Relaxed structures: Au3SnSb2

In Au3SnSb2, a fraction x of the Sb atoms was replaced by Bi. Every composition used one cell of 12 atoms with 4 of these sites, and the atoms and the lattice relaxed.

Au3SnSb2 (Fmmm), relaxed in r2SCAN (our DFT code):
{"group": "Fmmm", "cell": {"a": 5.677, "b": 5.683, "c": 17.278}, "sites": [["Au", "4a", 0, 0, 0], ["Au", "8i", 0, 0, 0.331], ["Sb", "8i", 0, 0, 0.1596], ["Sn", "4b", 0, 0, 0.5]]}

Au3SnSb2 (Fmmm), relaxed in PBEsol (our DFT code):
{"group": "Fmmm", "cell": {"a": 5.638, "b": 5.642, "c": 17.078}, "sites": [["Au", "4a", 0, 0, 0], ["Au", "8i", 0, 0, 0.3305], ["Sb", "8i", 0, 0, 0.1615], ["Sn", "4b", 0, 0, 0.5]]}

Au3SnSb2 (started in Fmmm), relaxed in HSE06 (our DFT code):
{"group": "I4/mmm", "cell": {"a": 4.003, "c": 17.42}, "sites": [["Au", "2a", 0, 0, 0], ["Au", "4e", 0, 0, 0.3296], ["Sb", "4e", 0, 0, 0.1567], ["Sn", "2b", 0, 0, 0.5]]}

Au3SnSb2 (started in Fmmm), relaxed in HISS (our DFT code):
{"group": "I4/mmm", "cell": {"a": 3.991, "c": 17.411}, "sites": [["Au", "2a", 0, 0, 0], ["Au", "4e", 0, 0, 0.3296], ["Sb", "4e", 0, 0, 0.1559], ["Sn", "2b", 0, 0, 0.5]]}

Au3SnSb2 (Fmmm), relaxed in optB88-vdW (SIESTA):
{"group": "Fmmm", "cell": {"a": 5.785, "b": 5.787, "c": 17.542}, "sites": [["Au", "4a", 0, 0, 0], ["Au", "8i", 0, 0, 0.3311], ["Sb", "8i", 0, 0, 0.1607], ["Sn", "4b", 0, 0, 0.5]]}

Au6Sn2BiSb3 (Amm2), relaxed in r2SCAN (our DFT code):
{"group": "Amm2", "cell": {"a": 5.706, "b": 5.707, "c": 17.42}, "sites": [["Au", "2a", 0, 0, 0.337], ["Au", "2a", 0, 0, 0.6711], ["Au", "2a", 0, 0, 0.9931], ["Au", "2b", 0.5, 0, 0.1713], ["Au", "2b", 0.5, 0, 0.497], ["Au", "2b", 0.5, 0, 0.8338], ["Bi", "2a", 0, 0, 0.1561], ["Sb", "2a", 0, 0, 0.8354], ["Sb", "2b", 0.5, 0, 0.3381], ["Sb", "2b", 0.5, 0, 0.6558], ["Sn", "2a", 0, 0, 0.5066], ["Sn", "2b", 0.5, 0, 0.0046]]}

Au6Sn2BiSb3 (Amm2), relaxed in PBEsol (our DFT code):
{"group": "Amm2", "cell": {"a": 5.673, "b": 5.673, "c": 17.175}, "sites": [["Au", "2a", 0, 0, 0.0063], ["Au", "2a", 0, 0, 0.3294], ["Au", "2a", 0, 0, 0.6636], ["Au", "2b", 0.5, 0, 0.1679], ["Au", "2b", 0.5, 0, 0.5021], ["Au", "2b", 0.5, 0, 0.8289], ["Bi", "2a", 0, 0, 0.8405], ["Sb", "2a", 0, 0, 0.1657], ["Sb", "2b", 0.5, 0, 0.3406], ["Sb", "2b", 0.5, 0, 0.663], ["Sn", "2a", 0, 0, 0.495], ["Sn", "2b", 0.5, 0, 0.997]]}

Au6Sn2BiSb3 (Amm2), relaxed in HSE06 (our DFT code):
{"group": "Amm2", "cell": {"a": 5.693, "b": 5.689, "c": 17.53}, "sites": [["Au", "2a", 0, 0, 0.009], ["Au", "2a", 0, 0, 0.3261], ["Au", "2a", 0, 0, 0.6634], ["Au", "2b", 0.5, 0, 0.1663], ["Au", "2b", 0.5, 0, 0.5049], ["Au", "2b", 0.5, 0, 0.8259], ["Bi", "2a", 0, 0, 0.8479], ["Sb", "2a", 0, 0, 0.1643], ["Sb", "2b", 0.5, 0, 0.348], ["Sb", "2b", 0.5, 0, 0.6615], ["Sn", "2a", 0, 0, 0.4903], ["Sn", "2b", 0.5, 0, 0.9923]]}

Au3SnBiSb (Cmcm), unstable to distortion according to a learned potential, relaxed in PBEsol (our DFT code):
{"group": "Cmcm", "cell": {"a": 5.71, "b": 17.214, "c": 5.716}, "sites": [["Au", "4c", 0, 0.0871, 0.25], ["Au", "4c", 0, 0.2533, 0.75], ["Au", "4c", 0, 0.4194, 0.25], ["Bi", "4c", 0, 0.0865, 0.75], ["Sb", "4c", 0, 0.4141, 0.75], ["Sn", "4c", 0, 0.2536, 0.25]]}

Au3SnBiSb (Cmcm), unstable to distortion according to a learned potential, relaxed in HSE06 (our DFT code):
{"group": "Cmcm", "cell": {"a": 5.731, "b": 17.604, "c": 5.741}, "sites": [["Au", "4c", 0, 0.0763, 0.25], ["Au", "4c", 0, 0.2466, 0.75], ["Au", "4c", 0, 0.4134, 0.25], ["Bi", "4c", 0, 0.4069, 0.75], ["Sb", "4c", 0, 0.0916, 0.75], ["Sn", "4c", 0, 0.2418, 0.25]]}

Au3SnBiSb (Cmcm), unstable to distortion according to a learned potential, relaxed in HISS (our DFT code):
{"group": "Cmcm", "cell": {"a": 5.709, "b": 17.636, "c": 5.723}, "sites": [["Au", "4c", 0, 0.0873, 0.25], ["Au", "4c", 0, 0.2535, 0.75], ["Au", "4c", 0, 0.4253, 0.25], ["Bi", "4c", 0, 0.0946, 0.75], ["Sb", "4c", 0, 0.4074, 0.75], ["Sn", "4c", 0, 0.2614, 0.25]]}

Au3SnBiSb (Cmcm), unstable to distortion according to a learned potential, relaxed in optB88-vdW (SIESTA):
{"group": "Cmcm", "cell": {"a": 5.851, "b": 17.667, "c": 5.853}, "sites": [["Au", "4c", 0, 0.0859, 0.25], ["Au", "4c", 0, 0.2529, 0.75], ["Au", "4c", 0, 0.4192, 0.25], ["Bi", "4c", 0, 0.0876, 0.75], ["Sb", "4c", 0, 0.4132, 0.75], ["Sn", "4c", 0, 0.2535, 0.25]]}

Au6Sn2Bi3Sb (Amm2), relaxed in PBEsol (our DFT code):
{"group": "Amm2", "cell": {"a": 5.749, "b": 5.741, "c": 17.296}, "sites": [["Au", "2a", 0, 0, 0.0048], ["Au", "2a", 0, 0, 0.3299], ["Au", "2a", 0, 0, 0.6617], ["Au", "2b", 0.5, 0, 0.1629], ["Au", "2b", 0.5, 0, 0.5019], ["Au", "2b", 0.5, 0, 0.8369], ["Bi", "2a", 0, 0, 0.8381], ["Bi", "2b", 0.5, 0, 0.3358], ["Bi", "2b", 0.5, 0, 0.6678], ["Sb", "2a", 0, 0, 0.1654], ["Sn", "2a", 0, 0, 0.4951], ["Sn", "2b", 0.5, 0, 0.9995]]}

Au6Sn2Bi3Sb (Amm2), relaxed in HSE06 (our DFT code):
{"group": "Amm2", "cell": {"a": 5.771, "b": 5.769, "c": 17.647}, "sites": [["Au", "2a", 0, 0, 0.3397], ["Au", "2a", 0, 0, 0.675], ["Au", "2a", 0, 0, 0.9922], ["Au", "2b", 0.5, 0, 0.1675], ["Au", "2b", 0.5, 0, 0.495], ["Au", "2b", 0.5, 0, 0.8369], ["Bi", "2a", 0, 0, 0.1531], ["Bi", "2b", 0.5, 0, 0.334], ["Bi", "2b", 0.5, 0, 0.6555], ["Sb", "2a", 0, 0, 0.8363], ["Sn", "2a", 0, 0, 0.5105], ["Sn", "2b", 0.5, 0, 0.0043]]}

Au3SnBi2 (Fmmm), relaxed in r2SCAN (our DFT code):
{"group": "Fmmm", "cell": {"a": 5.821, "b": 5.831, "c": 17.525}, "sites": [["Au", "4a", 0, 0, 0], ["Au", "8i", 0, 0, 0.3373], ["Bi", "8i", 0, 0, 0.165], ["Sn", "4b", 0, 0, 0.5]]}

Au3SnBi2 (Fmmm), relaxed in PBEsol (our DFT code):
{"group": "Fmmm", "cell": {"a": 5.773, "b": 5.785, "c": 17.351}, "sites": [["Au", "4a", 0, 0, 0], ["Au", "8i", 0, 0, 0.3376], ["Bi", "8i", 0, 0, 0.1665], ["Sn", "4b", 0, 0, 0.5]]}

Au3SnBi2 (Fmmm), relaxed in HSE06 (our DFT code):
{"group": "Fmmm", "cell": {"a": 5.819, "b": 5.83, "c": 17.569}, "sites": [["Au", "4a", 0, 0, 0], ["Au", "8i", 0, 0, 0.3359], ["Bi", "8i", 0, 0, 0.1634], ["Sn", "4b", 0, 0, 0.5]]}

Au3SnBi2 (Fmmm), relaxed in HISS (our DFT code):
{"group": "Fmmm", "cell": {"a": 5.8, "b": 5.802, "c": 17.673}, "sites": [["Au", "4a", 0, 0, 0], ["Au", "8i", 0, 0, 0.3344], ["Bi", "8i", 0, 0, 0.1596], ["Sn", "4b", 0, 0, 0.5]]}

Au3SnBi2 (Fmmm), relaxed in optB88-vdW (SIESTA):
{"group": "Fmmm", "cell": {"a": 5.914, "b": 5.919, "c": 17.781}, "sites": [["Au", "4a", 0, 0, 0], ["Au", "8i", 0, 0, 0.3363], ["Bi", "8i", 0, 0, 0.1653], ["Sn", "4b", 0, 0, 0.5]]}
